Relaxed structures: Mo3WS8

In Mo3WS8, every W atom was replaced by Sn or Re. Each began in the structure of Mo3WS8, and the atoms and the lattice relaxed within its symmetry.

SnMo3S8 (Imm2), unstable to distortion according to a learned potential, relaxed in LDA (SIESTA):
{"group": "Imm2", "cell": {"a": 3.2, "b": 23.427, "c": 5.786}, "sites": [["Mo", "2b", 0, 0.5, 0.3316], ["Mo", "4d", 0, 0.2502, 0.6651], ["S", "4d", 0, 0.0677, 0.6916], ["S", "4d", 0, 0.1851, 0.3342], ["S", "4d", 0, 0.3145, 0.3336], ["S", "4d", 0, 0.4316, 0.6381], ["Sn", "2a", 0, 0, 0.3433]]}
